Relaxed structures from a DFT study of SiGe (F-43m) with P on 3.12% of the Ge sites (7.3×10²⁰ cm⁻³); ordered alloy, periodic array of neutral dopants, at the undoped r2SCAN lattice

They can include metastable forms, forms that only their symmetry keeps from distorting, and reference structures, such as a clean host or a free molecule. Many lattices were held, and may come from another functional.

A doped cell (31 Ge, 1 P and 32 Si atoms), relaxed in r2SCAN on the undoped crystal's lattice:
64
Lattice="11.0936 0 0 0 11.0936 0 0 0 11.0936" pbc="T T T"
P 0.002 0.001 0
Ge 5.552 0.004 0.005
Ge 8.333 2.764 0.016
Ge 0.005 5.551 0.005
Ge 5.553 5.551 0.003
Ge 2.765 8.332 0.016
Si 1.362 1.361 1.362
Si 6.931 1.391 1.391
Si 4.154 4.154 1.389
Si 9.708 4.169 1.388
Si 1.391 6.93 1.391
Si 6.946 6.945 1.393
Si 4.169 9.708 1.388
Si 9.735 9.734 1.361
Ge 8.334 0.016 2.765
Ge 5.545 2.777 2.776
Ge 11.079 2.763 2.764
Ge 2.777 5.545 2.776
Ge 8.32 5.549 2.776
Ge 0.016 8.332 2.765
Ge 5.549 8.32 2.776
Ge 2.764 11.079 2.763
Si 4.154 1.39 4.153
Si 9.709 1.387 4.169
Si 1.391 4.152 4.153
Si 6.932 4.163 4.163
Si 4.164 6.932 4.164
Si 9.706 6.942 4.153
Si 1.388 9.708 4.169
Si 6.944 9.705 4.152
Ge 5.553 0.004 5.55
Ge 2.777 2.776 5.546
Ge 8.321 2.776 5.549
Ge 2.777 8.321 5.548
Ge 8.321 8.32 5.546
Ge 0.005 0.004 5.552
Ge 0.006 5.55 5.55
Ge 5.551 5.551 5.552
Si 1.391 1.391 6.931
Si 6.946 1.393 6.945
Si 4.163 4.163 6.933
Si 9.706 4.153 6.942
Si 1.394 6.945 6.945
Si 6.936 6.935 6.936
Si 4.155 9.706 6.942
Si 9.708 9.708 6.927
Ge 2.766 0.015 8.333
Ge 0.017 2.765 8.333
Ge 5.549 2.776 8.32
Ge 2.776 5.549 8.321
Ge 8.321 5.546 8.32
Ge 5.546 8.32 8.32
Ge 11.079 8.332 8.332
Ge 8.333 11.078 8.332
Si 4.17 1.387 9.709
Si 9.735 1.361 9.734
Si 1.388 4.168 9.709
Si 6.943 4.153 9.705
Si 4.154 6.942 9.706
Si 9.708 6.927 9.709
Si 1.362 9.734 9.734
Si 6.927 9.707 9.708
Ge 2.765 2.764 11.079
Ge 8.333 8.332 11.078
